Relaxed structures: K2Ca2SbBi

In K2Ca2SbBi, every K atom was replaced by Na, Rb or Cs. Each began in the structure of K2Ca2SbBi, and the atoms and the lattice relaxed within its symmetry.

K2Ca2SbBi (P4mm), relaxed in PBEsol+D3(BJ) (GPAW):
{"group": "P4mm", "cell": {"a": 5.176, "c": 8.137}, "sites": [["Bi", "1a", 0, 0, 0.4195], ["Ca", "2c", 0, 0.5, 0.6398], ["K", "1a", 0, 0, 0.9985], ["K", "1b", 0.5, 0.5, 0.27], ["Sb", "1b", 0.5, 0.5, 0.8491]]}

K2Ca2SbBi (P4mm), relaxed in SCAN (VASP):
{"group": "P4mm", "cell": {"a": 5.352, "c": 8.309}, "sites": [["Bi", "1a", 0, 0, 0.4282], ["Ca", "2c", 0, 0.5, 0.6396], ["K", "1a", 0, 0, 0.001], ["K", "1b", 0.5, 0.5, 0.2673], ["Sb", "1b", 0.5, 0.5, 0.8409]]}

K2Ca2SbBi (P4mm), relaxed in HISS+SOC (our DFT code):
{"group": "P4mm", "cell": {"a": 5.373, "c": 8.375}, "sites": [["Bi", "1a", 0, 0, 0.4296], ["Ca", "2c", 0, 0.5, 0.6395], ["K", "1a", 0, 0, 0.0038], ["K", "1b", 0.5, 0.5, 0.2652], ["Sb", "1b", 0.5, 0.5, 0.8391]]}

K2Ca2SbBi (P4mm), relaxed in rev-vdW-DF2 (CP2K):
{"group": "P4mm", "cell": {"a": 5.332, "c": 8.4}, "sites": [["Bi", "1a", 0, 0, 0.4236], ["Ca", "2c", 0, 0.5, 0.6402], ["K", "1a", 0, 0, 0.9988], ["K", "1b", 0.5, 0.5, 0.2694], ["Sb", "1b", 0.5, 0.5, 0.8444]]}

Na2Ca2SbBi (P4mm), unstable to distortion according to a learned potential, relaxed in PBEsol (our DFT code):
{"group": "P4mm", "cell": {"a": 5.15, "c": 7.835}, "sites": [["Bi", "1a", 0, 0, 0.4056], ["Ca", "2c", 0, 0.5, 0.6402], ["Na", "1a", 0, 0, 0.0082], ["Na", "1b", 0.5, 0.5, 0.2592], ["Sb", "1b", 0.5, 0.5, 0.8633]]}

Na2Ca2SbBi (P4mm), unstable to distortion according to a learned potential, relaxed in PBEsol+D3(BJ) (GPAW):
{"group": "P4mm", "cell": {"a": 5.0, "c": 7.749}, "sites": [["Bi", "1a", 0, 0, 0.3966], ["Ca", "2c", 0, 0.5, 0.6401], ["Na", "1a", 0, 0, 0.0034], ["Na", "1b", 0.5, 0.5, 0.2641], ["Sb", "1b", 0.5, 0.5, 0.8724]]}

Na2Ca2SbBi (P4mm), unstable to distortion according to a learned potential, relaxed in SCAN (VASP):
{"group": "P4mm", "cell": {"a": 5.217, "c": 7.822}, "sites": [["Bi", "1a", 0, 0, 0.4064], ["Ca", "2c", 0, 0.5, 0.6384], ["Na", "1a", 0, 0, 0.0121], ["Na", "1b", 0.5, 0.5, 0.2599], ["Sb", "1b", 0.5, 0.5, 0.8614]]}

Na2Ca2SbBi (P4mm), unstable to distortion according to a learned potential, relaxed in HSE06 (our DFT code):
{"group": "P4mm", "cell": {"a": 5.226, "c": 7.88}, "sites": [["Bi", "1a", 0, 0, 0.4075], ["Ca", "2c", 0, 0.5, 0.64], ["Na", "1a", 0, 0, 0.0124], ["Na", "1b", 0.5, 0.5, 0.2551], ["Sb", "1b", 0.5, 0.5, 0.8616]]}

Na2Ca2SbBi (P4mm), unstable to distortion according to a learned potential, relaxed in HISS+SOC (our DFT code):
{"group": "P4mm", "cell": {"a": 5.245, "c": 7.878}, "sites": [["Bi", "1a", 0, 0, 0.4103], ["Ca", "2c", 0, 0.5, 0.6399], ["Na", "1a", 0, 0, 0.0159], ["Na", "1b", 0.5, 0.5, 0.2517], ["Sb", "1b", 0.5, 0.5, 0.859]]}

Rb2Ca2SbBi (P4mm), relaxed in PBEsol (our DFT code):
{"group": "P4mm", "cell": {"a": 5.363, "c": 8.475}, "sites": [["Bi", "1a", 0, 0, 0.4351], ["Ca", "2c", 0, 0.5, 0.6397], ["Rb", "1a", 0, 0, 0.9981], ["Rb", "1b", 0.5, 0.5, 0.2712], ["Sb", "1b", 0.5, 0.5, 0.8329]]}

Rb2Ca2SbBi (P4mm), relaxed in PBEsol+D3(BJ) (GPAW):
{"group": "P4mm", "cell": {"a": 5.241, "c": 8.326}, "sites": [["Bi", "1a", 0, 0, 0.4286], ["Ca", "2c", 0, 0.5, 0.6398], ["Rb", "1a", 0, 0, 0.9982], ["Rb", "1b", 0.5, 0.5, 0.2705], ["Sb", "1b", 0.5, 0.5, 0.8399]]}

Rb2Ca2SbBi (P4mm), relaxed in SCAN (VASP):
{"group": "P4mm", "cell": {"a": 5.422, "c": 8.546}, "sites": [["Bi", "1a", 0, 0, 0.437], ["Ca", "2c", 0, 0.5, 0.638], ["Rb", "1a", 0, 0, 0.0007], ["Rb", "1b", 0.5, 0.5, 0.2714], ["Sb", "1b", 0.5, 0.5, 0.8315]]}

Rb2Ca2SbBi (P4mm), relaxed in HSE06 (our DFT code):
{"group": "P4mm", "cell": {"a": 5.427, "c": 8.607}, "sites": [["Bi", "1a", 0, 0, 0.4365], ["Ca", "2c", 0, 0.5, 0.6395], ["Rb", "1a", 0, 0, 0.999], ["Rb", "1b", 0.5, 0.5, 0.2705], ["Sb", "1b", 0.5, 0.5, 0.8317]]}

Rb2Ca2SbBi (P4mm), relaxed in HISS+SOC (our DFT code):
{"group": "P4mm", "cell": {"a": 5.428, "c": 8.597}, "sites": [["Bi", "1a", 0, 0, 0.4374], ["Ca", "2c", 0, 0.5, 0.6393], ["Rb", "1a", 0, 0, 0.0013], ["Rb", "1b", 0.5, 0.5, 0.2683], ["Sb", "1b", 0.5, 0.5, 0.831]]}

Rb2Ca2SbBi (P4mm), relaxed in rev-vdW-DF2 (CP2K):
{"group": "P4mm", "cell": {"a": 5.403, "c": 8.63}, "sites": [["Bi", "1a", 0, 0, 0.4329], ["Ca", "2c", 0, 0.5, 0.6401], ["Rb", "1a", 0, 0, 0.998], ["Rb", "1b", 0.5, 0.5, 0.2708], ["Sb", "1b", 0.5, 0.5, 0.8348]]}

Cs2Ca2SbBi (P4mm), relaxed in PBEsol (our DFT code):
{"group": "P4mm", "cell": {"a": 5.414, "c": 8.745}, "sites": [["Bi", "1a", 0, 0, 0.4437], ["Ca", "2c", 0, 0.5, 0.6396], ["Cs", "1a", 0, 0, 0.9981], ["Cs", "1b", 0.5, 0.5, 0.2716], ["Sb", "1b", 0.5, 0.5, 0.8241]]}

Cs2Ca2SbBi (P4mm), relaxed in PBEsol+D3(BJ) (GPAW):
{"group": "P4mm", "cell": {"a": 5.297, "c": 8.59}, "sites": [["Bi", "1a", 0, 0, 0.4379], ["Ca", "2c", 0, 0.5, 0.6397], ["Cs", "1a", 0, 0, 0.0004], ["Cs", "1b", 0.5, 0.5, 0.2685], ["Sb", "1b", 0.5, 0.5, 0.8304]]}

Cs2Ca2SbBi (P4mm), relaxed in SCAN (VASP):
{"group": "P4mm", "cell": {"a": 5.484, "c": 8.871}, "sites": [["Bi", "1a", 0, 0, 0.4477], ["Ca", "2c", 0, 0.5, 0.6396], ["Cs", "1a", 0, 0, 0.001], ["Cs", "1b", 0.5, 0.5, 0.2674], ["Sb", "1b", 0.5, 0.5, 0.8215]]}

Cs2Ca2SbBi (P4mm), relaxed in HSE06 (our DFT code):
{"group": "P4mm", "cell": {"a": 5.487, "c": 8.92}, "sites": [["Bi", "1a", 0, 0, 0.4461], ["Ca", "2c", 0, 0.5, 0.6393], ["Cs", "1a", 0, 0, 0.9981], ["Cs", "1b", 0.5, 0.5, 0.272], ["Sb", "1b", 0.5, 0.5, 0.8219]]}

Cs2Ca2SbBi (P4mm), relaxed in HISS+SOC (our DFT code):
{"group": "P4mm", "cell": {"a": 5.483, "c": 8.895}, "sites": [["Bi", "1a", 0, 0, 0.4463], ["Ca", "2c", 0, 0.5, 0.6392], ["Cs", "1a", 0, 0, 0], ["Cs", "1b", 0.5, 0.5, 0.2702], ["Sb", "1b", 0.5, 0.5, 0.8218]]}

Cs2Ca2SbBi (P4mm), relaxed in rev-vdW-DF2 (CP2K):
{"group": "P4mm", "cell": {"a": 5.467, "c": 8.938}, "sites": [["Bi", "1a", 0, 0, 0.4432], ["Ca", "2c", 0, 0.5, 0.64], ["Cs", "1a", 0, 0, 0.9989], ["Cs", "1b", 0.5, 0.5, 0.2703], ["Sb", "1b", 0.5, 0.5, 0.8243]]}

Rb2Ca2SbBi (P4mm), held on the lattice of K2Ca2SbBi, relaxed in r2SCAN (our DFT code):
{"group": "P4mm", "cell": {"a": 5.36, "c": 8.345}, "sites": [["Bi", "1a", 0, 0, 0.4336], ["Ca", "2c", 0, 0.5, 0.6394], ["Rb", "1a", 0, 0, 0.9981], ["Rb", "1b", 0.5, 0.5, 0.2711], ["Sb", "1b", 0.5, 0.5, 0.835]]}

Rb2Ca2SbBi (P4mm), held on the lattice of K2Ca2SbBi, relaxed in PBEsol (our DFT code):
{"group": "P4mm", "cell": {"a": 5.302, "c": 8.273}, "sites": [["Bi", "1a", 0, 0, 0.4315], ["Ca", "2c", 0, 0.5, 0.6397], ["Rb", "1a", 0, 0, 0.9973], ["Rb", "1b", 0.5, 0.5, 0.2717], ["Sb", "1b", 0.5, 0.5, 0.8367]]}

Rb2Ca2SbBi (P4mm), held on the lattice of K2Ca2SbBi, relaxed in PBEsol+D3(BJ) (GPAW):
{"group": "P4mm", "cell": {"a": 5.175, "c": 8.138}, "sites": [["Bi", "1a", 0, 0, 0.4248], ["Ca", "2c", 0, 0.5, 0.6398], ["Rb", "1a", 0, 0, 0.9965], ["Rb", "1b", 0.5, 0.5, 0.272], ["Sb", "1b", 0.5, 0.5, 0.8438]]}

Rb2Ca2SbBi (P4mm), held on the lattice of K2Ca2SbBi, relaxed in SCAN (VASP):
{"group": "P4mm", "cell": {"a": 5.352, "c": 8.31}, "sites": [["Bi", "1a", 0, 0, 0.4331], ["Ca", "2c", 0, 0.5, 0.6392], ["Rb", "1a", 0, 0, 0.9988], ["Rb", "1b", 0.5, 0.5, 0.2708], ["Sb", "1b", 0.5, 0.5, 0.8357]]}

Rb2Ca2SbBi (P4mm), held on the lattice of K2Ca2SbBi, relaxed in HSE06 (our DFT code):
{"group": "P4mm", "cell": {"a": 5.366, "c": 8.377}, "sites": [["Bi", "1a", 0, 0, 0.4329], ["Ca", "2c", 0, 0.5, 0.6395], ["Rb", "1a", 0, 0, 0.9983], ["Rb", "1b", 0.5, 0.5, 0.2709], ["Sb", "1b", 0.5, 0.5, 0.8355]]}

Rb2Ca2SbBi (P4mm), held on the lattice of K2Ca2SbBi, relaxed in HISS+SOC (our DFT code):
{"group": "P4mm", "cell": {"a": 5.373, "c": 8.375}, "sites": [["Bi", "1a", 0, 0, 0.4342], ["Ca", "2c", 0, 0.5, 0.6393], ["Rb", "1a", 0, 0, 0.0004], ["Rb", "1b", 0.5, 0.5, 0.2691], ["Sb", "1b", 0.5, 0.5, 0.8344]]}

Rb2Ca2SbBi (P4mm), held on the lattice of K2Ca2SbBi, relaxed in rev-vdW-DF2 (CP2K):
{"group": "P4mm", "cell": {"a": 5.332, "c": 8.4}, "sites": [["Bi", "1a", 0, 0, 0.4291], ["Ca", "2c", 0, 0.5, 0.6402], ["Rb", "1a", 0, 0, 0.9967], ["Rb", "1b", 0.5, 0.5, 0.2717], ["Sb", "1b", 0.5, 0.5, 0.8389]]}
